Relaxed structures: Rb2PbCd2Se4

A uniaxial stress strained Rb2PbCd2Se4 along [010]. Positive strain is tensile. Indices refer to the conventional cell of the ordered crystal (C2/m). The atoms and the rest of the lattice relaxed, so that the only stress is the imposed one.

Rb2PbCd2Se4 (C2/m), relaxed in r2SCAN+rVV10 (our DFT code):
{"group": "C2/m", "cell": {"a": 16.448, "b": 4.37, "c": 8.15, "beta": 109.43}, "sites": [["Cd", "4i", 0.1695, 0.5, 0.9808], ["Pb", "2a", 0, 0, 0], ["Rb", "4i", 0.1253, 0, 0.543], ["Se", "4i", 0.0182, 0.5, 0.7488], ["Se", "4i", 0.2079, 0, 0.1872]]}

Rb2PbCd2Se4 (C2/m), relaxed in WC (SIESTA):
{"group": "C2/m", "cell": {"a": 16.307, "b": 4.35, "c": 8.039, "beta": 108.97}, "sites": [["Cd", "4i", 0.1707, 0.5, 0.981], ["Pb", "2a", 0, 0, 0], ["Rb", "4i", 0.126, 0, 0.5477], ["Se", "4i", 0.0185, 0.5, 0.7441], ["Se", "4i", 0.2067, 0, 0.191]]}

Rb2PbCd2Se4 (C2/m), +1% uniaxial strain along [010], relaxed in r2SCAN (our DFT code):
{"group": "C2/m", "cell": {"a": 16.59, "b": 4.447, "c": 8.214, "beta": 109.41}, "sites": [["Cd", "4i", 0.1694, 0.5, 0.9813], ["Pb", "2a", 0, 0, 0], ["Rb", "4i", 0.1245, 0, 0.5428], ["Se", "4i", 0.0186, 0.5, 0.7521], ["Se", "4i", 0.2075, 0, 0.1826]]}

Rb2PbCd2Se4 (C2/m), +1% uniaxial strain along [010], relaxed in PBEsol (our DFT code):
{"group": "C2/m", "cell": {"a": 16.336, "b": 4.398, "c": 8.093, "beta": 109.19}, "sites": [["Cd", "4i", 0.1692, 0.5, 0.9807], ["Pb", "2a", 0, 0, 0], ["Rb", "4i", 0.1251, 0, 0.5455], ["Se", "4i", 0.0176, 0.5, 0.7482], ["Se", "4i", 0.2066, 0, 0.1842]]}

Rb2PbCd2Se4 (C2/m), +1% uniaxial strain along [010], relaxed in r2SCAN+rVV10 (our DFT code):
{"group": "C2/m", "cell": {"a": 16.409, "b": 4.414, "c": 8.12, "beta": 109.43}, "sites": [["Cd", "4i", 0.1693, 0.5, 0.9822], ["Pb", "2a", 0, 0, 0], ["Rb", "4i", 0.1253, 0, 0.544], ["Se", "4i", 0.0176, 0.5, 0.7491], ["Se", "4i", 0.208, 0, 0.1865]]}

Rb2PbCd2Se4 (C2/m), +1% uniaxial strain along [010], relaxed in WC (SIESTA):
{"group": "C2/m", "cell": {"a": 16.268, "b": 4.394, "c": 8.007, "beta": 108.95}, "sites": [["Cd", "4i", 0.1705, 0.5, 0.9822], ["Pb", "2a", 0, 0, 0], ["Rb", "4i", 0.1261, 0, 0.5489], ["Se", "4i", 0.0179, 0.5, 0.7443], ["Se", "4i", 0.2067, 0, 0.1903]]}

Rb2PbCd2Se4 (C2/m), +2% uniaxial strain along [010], relaxed in r2SCAN (our DFT code):
{"group": "C2/m", "cell": {"a": 16.55, "b": 4.491, "c": 8.186, "beta": 109.39}, "sites": [["Cd", "4i", 0.1692, 0.5, 0.9824], ["Pb", "2a", 0, 0, 0], ["Rb", "4i", 0.1246, 0, 0.5437], ["Se", "4i", 0.0181, 0.5, 0.7524], ["Se", "4i", 0.2074, 0, 0.1817]]}

Rb2PbCd2Se4 (C2/m), +2% uniaxial strain along [010], relaxed in PBEsol (our DFT code):
{"group": "C2/m", "cell": {"a": 16.299, "b": 4.441, "c": 8.062, "beta": 109.14}, "sites": [["Cd", "4i", 0.1689, 0.5, 0.9818], ["Pb", "2a", 0, 0, 0], ["Rb", "4i", 0.1253, 0, 0.5464], ["Se", "4i", 0.0171, 0.5, 0.7485], ["Se", "4i", 0.2066, 0, 0.1834]]}

Rb2PbCd2Se4 (C2/m), +2% uniaxial strain along [010], relaxed in r2SCAN+rVV10 (our DFT code):
{"group": "C2/m", "cell": {"a": 16.368, "b": 4.458, "c": 8.09, "beta": 109.42}, "sites": [["Cd", "4i", 0.169, 0.5, 0.9834], ["Pb", "2a", 0, 0, 0], ["Rb", "4i", 0.1253, 0, 0.545], ["Se", "4i", 0.017, 0.5, 0.7494], ["Se", "4i", 0.208, 0, 0.1858]]}

Rb2PbCd2Se4 (C2/m), +2% uniaxial strain along [010], relaxed in WC (SIESTA):
{"group": "C2/m", "cell": {"a": 16.231, "b": 4.437, "c": 7.974, "beta": 108.86}, "sites": [["Cd", "4i", 0.1701, 0.5, 0.9833], ["Pb", "2a", 0, 0, 0], ["Rb", "4i", 0.1261, 0, 0.5499], ["Se", "4i", 0.0173, 0.5, 0.7445], ["Se", "4i", 0.2066, 0, 0.1894]]}

Rb2PbCd2Se4 (C2/m), +3% uniaxial strain along [010], relaxed in r2SCAN (our DFT code):
{"group": "C2/m", "cell": {"a": 16.51, "b": 4.535, "c": 8.158, "beta": 109.36}, "sites": [["Cd", "4i", 0.169, 0.5, 0.9833], ["Pb", "2a", 0, 0, 0], ["Rb", "4i", 0.1247, 0, 0.5446], ["Se", "4i", 0.0175, 0.5, 0.7526], ["Se", "4i", 0.2074, 0, 0.1808]]}

Rb2PbCd2Se4 (C2/m), +3% uniaxial strain along [010], relaxed in PBEsol (our DFT code):
{"group": "C2/m", "cell": {"a": 16.262, "b": 4.485, "c": 8.03, "beta": 109.08}, "sites": [["Cd", "4i", 0.1686, 0.5, 0.9828], ["Pb", "2a", 0, 0, 0], ["Rb", "4i", 0.1254, 0, 0.5474], ["Se", "4i", 0.0165, 0.5, 0.7487], ["Se", "4i", 0.2065, 0, 0.1825]]}

Rb2PbCd2Se4 (C2/m), +3% uniaxial strain along [010], relaxed in r2SCAN+rVV10 (our DFT code):
{"group": "C2/m", "cell": {"a": 16.327, "b": 4.502, "c": 8.06, "beta": 109.4}, "sites": [["Cd", "4i", 0.1688, 0.5, 0.9846], ["Pb", "2a", 0, 0, 0], ["Rb", "4i", 0.1254, 0, 0.5461], ["Se", "4i", 0.0164, 0.5, 0.7496], ["Se", "4i", 0.208, 0, 0.185]]}

Rb2PbCd2Se4 (C2/m), +3% uniaxial strain along [010], relaxed in WC (SIESTA):
{"group": "C2/m", "cell": {"a": 16.194, "b": 4.481, "c": 7.941, "beta": 108.75}, "sites": [["Cd", "4i", 0.1698, 0.5, 0.9842], ["Pb", "2a", 0, 0, 0], ["Rb", "4i", 0.1261, 0, 0.5508], ["Se", "4i", 0.0168, 0.5, 0.7446], ["Se", "4i", 0.2065, 0, 0.1884]]}

Rb2PbCd2Se4 (C2/m), +3% uniaxial strain along [010], other dimensions held, relaxed in r2SCAN (our DFT code):
{"group": "C2/m", "cell": {"a": 16.628, "b": 4.535, "c": 8.243, "beta": 109.42}, "sites": [["Cd", "4i", 0.1692, 0.5, 0.9821], ["Pb", "2a", 0, 0, 0], ["Rb", "4i", 0.1242, 0, 0.544], ["Se", "4i", 0.0182, 0.5, 0.7544], ["Se", "4i", 0.2071, 0, 0.1785]]}

Rb2PbCd2Se4 (C2/m), +3% uniaxial strain along [010], other dimensions held, relaxed in PBEsol (our DFT code):
{"group": "C2/m", "cell": {"a": 16.372, "b": 4.485, "c": 8.124, "beta": 109.23}, "sites": [["Cd", "4i", 0.1688, 0.5, 0.9816], ["Pb", "2a", 0, 0, 0], ["Rb", "4i", 0.1248, 0, 0.5467], ["Se", "4i", 0.017, 0.5, 0.7506], ["Se", "4i", 0.2063, 0, 0.18]]}

Rb2PbCd2Se4 (C2/m), +3% uniaxial strain along [010], other dimensions held, relaxed in r2SCAN+rVV10 (our DFT code):
{"group": "C2/m", "cell": {"a": 16.448, "b": 4.502, "c": 8.151, "beta": 109.45}, "sites": [["Cd", "4i", 0.169, 0.5, 0.9832], ["Pb", "2a", 0, 0, 0], ["Rb", "4i", 0.125, 0, 0.5451], ["Se", "4i", 0.0171, 0.5, 0.7514], ["Se", "4i", 0.2077, 0, 0.1826]]}

Rb2PbCd2Se4 (C2/m), +3% uniaxial strain along [010], other dimensions held, relaxed in WC (SIESTA):
{"group": "C2/m", "cell": {"a": 16.309, "b": 4.481, "c": 8.04, "beta": 108.97}, "sites": [["Cd", "4i", 0.1702, 0.5, 0.983], ["Pb", "2a", 0, 0, 0], ["Rb", "4i", 0.1257, 0, 0.5512], ["Se", "4i", 0.0174, 0.5, 0.7467], ["Se", "4i", 0.2062, 0, 0.1859]]}
